Relaxed structures: InGa2As2Sb

Biaxial strain was applied to InGa2As2Sb in the (10-10) plane. Positive strain is tensile. Indices refer to the conventional cell of the ordered crystal (P3m1). The atoms and the rest of the lattice relaxed, so that the only stress is the imposed one.

InGa2As2Sb (P3m1), -1% biaxial strain in the (10-10) plane, relaxed in LDA (VASP):
{"group": "Cm", "cell": {"a": 7.29, "b": 4.136, "c": 10.148, "beta": 90.32}, "sites": [["As", "2a", 0.1655, 0.5, 0.423], ["As", "2a", 0.3327, 0, 0.0768], ["Ga", "2a", 0.0002, 0, 0.0069], ["Ga", "2a", 0.1681, 0.5, 0.6603], ["In", "2a", 0.3339, 0, 0.3331], ["Sb", "2a", 0.4997, 0.5, 0.7499]]}

InGa2As2Sb (P3m1), +1% biaxial strain in the (10-10) plane, relaxed in LDA (VASP):
{"group": "Cm", "cell": {"a": 7.185, "b": 4.22, "c": 10.353, "beta": 90.31}, "sites": [["As", "2a", 0.1661, 0.5, 0.078], ["As", "2a", 0.3323, 0, 0.424], ["Ga", "2a", 0.0002, 0, 0.0058], ["Ga", "2a", 0.3345, 0, 0.6593], ["In", "2a", 0.1673, 0.5, 0.3326], ["Sb", "2a", 0.4996, 0.5, 0.7503]]}

InGa2As2Sb (P3m1), +2% biaxial strain in the (10-10) plane, relaxed in LDA (VASP):
{"group": "Cm", "cell": {"a": 7.137, "b": 4.262, "c": 10.456, "beta": 90.62}, "sites": [["As", "2a", 0.1684, 0.5, 0.5756], ["As", "2a", 0.3344, 0, 0.9215], ["Ga", "2a", 0.1647, 0.5, 0.3412], ["Ga", "2a", 0.4995, 0.5, 0.9945], ["In", "2a", 0.3318, 0, 0.6676], ["Sb", "2a", 0.0011, 0, 0.2495]]}

InGa2As2Sb (P3m1), +2% biaxial strain in the (10-10) plane, other dimensions held, relaxed in LDA (VASP):
{"group": "Cm", "cell": {"a": 7.237, "b": 4.262, "c": 10.456, "beta": 90.0}, "sites": [["As", "2a", 0.1678, 0.5, 0.576], ["As", "2a", 0.3341, 0, 0.9215], ["Ga", "2a", 0.1653, 0.5, 0.341], ["Ga", "2a", 0.4997, 0.5, 0.9944], ["In", "2a", 0.3321, 0, 0.6671], ["Sb", "2a", 0.001, 0, 0.2501]]}
